Relaxed structures: ZrPtZn2

In ZrPtZn2, one Zn atom in 16 (next to 4 Pt and 4 Zn) was replaced by Al or Ag. All runs used one cell of 32 atoms, in which the atoms and the lattice relaxed.

ZrPtZn2 (F-43m), relaxed in PBEsol:
{"group": "F-43m", "cell": {"a": 6.329}, "sites": [["Pt", "4d", 0.25, 0.25, 0.75], ["Zn", "4b", 0, 0, 0.5], ["Zn", "4c", 0.25, 0.25, 0.25], ["Zr", "4a", 0, 0, 0]]}

Al substituting for Zn (next to 4 Pt and 4 Zn) in ZrPtZn2 (F-43m), 1 in 16, relaxed in r2SCAN:
{"group": "F-43m", "cell": {"a": 12.743}, "sites": [["Al", "4d", 0.25, 0.25, 0.75], ["Pt", "16e", 0.1245, 0.1245, 0.1245], ["Pt", "16e", 0.1284, 0.1284, 0.6284], ["Zn", "4c", 0.25, 0.25, 0.25], ["Zn", "16e", 0.1233, 0.1233, 0.8767], ["Zn", "16e", 0.1248, 0.1248, 0.3752], ["Zn", "24f", 0, 0, 0.2514], ["Zr", "4a", 0, 0, 0], ["Zr", "4b", 0, 0, 0.5], ["Zr", "24g", 0.0009, 0.25, 0.25]]}

Al substituting for Zn (next to 4 Pt and 4 Zn) in ZrPtZn2 (F-43m), 1 in 16, relaxed in PBEsol:
{"group": "F-43m", "cell": {"a": 12.666}, "sites": [["Al", "4d", 0.25, 0.25, 0.75], ["Pt", "16e", 0.1246, 0.1246, 0.1246], ["Pt", "16e", 0.1282, 0.1282, 0.6282], ["Zn", "4c", 0.25, 0.25, 0.25], ["Zn", "16e", 0.1232, 0.1232, 0.8768], ["Zn", "16e", 0.1248, 0.1248, 0.3752], ["Zn", "24f", 0, 0, 0.2514], ["Zr", "4a", 0, 0, 0], ["Zr", "4b", 0, 0, 0.5], ["Zr", "24g", 0.0009, 0.25, 0.25]]}

Ag substituting for Zn (next to 4 Pt and 4 Zn) in ZrPtZn2 (F-43m), 1 in 16, relaxed in r2SCAN:
{"group": "F-43m", "cell": {"a": 12.767}, "sites": [["Ag", "4d", 0.25, 0.25, 0.75], ["Pt", "16e", 0.1212, 0.1212, 0.6212], ["Pt", "16e", 0.1253, 0.1253, 0.1253], ["Zn", "4c", 0.25, 0.25, 0.25], ["Zn", "16e", 0.1246, 0.1246, 0.3754], ["Zn", "16e", 0.1249, 0.1249, 0.8751], ["Zn", "24f", 0, 0, 0.2489], ["Zr", "4a", 0, 0, 0], ["Zr", "4b", 0, 0, 0.5], ["Zr", "24g", 0.0002, 0.25, 0.25]]}

Ag substituting for Zn (next to 4 Pt and 4 Zn) in ZrPtZn2 (F-43m), 1 in 16, relaxed in PBEsol:
{"group": "F-43m", "cell": {"a": 12.685}, "sites": [["Ag", "4d", 0.25, 0.25, 0.75], ["Pt", "16e", 0.1213, 0.1213, 0.6213], ["Pt", "16e", 0.1253, 0.1253, 0.1253], ["Zn", "4c", 0.25, 0.25, 0.25], ["Zn", "16e", 0.1247, 0.1247, 0.3753], ["Zn", "16e", 0.125, 0.125, 0.875], ["Zn", "24f", 0, 0, 0.249], ["Zr", "4a", 0, 0, 0], ["Zr", "4b", 0, 0, 0.5], ["Zr", "24g", 0.0001, 0.25, 0.25]]}
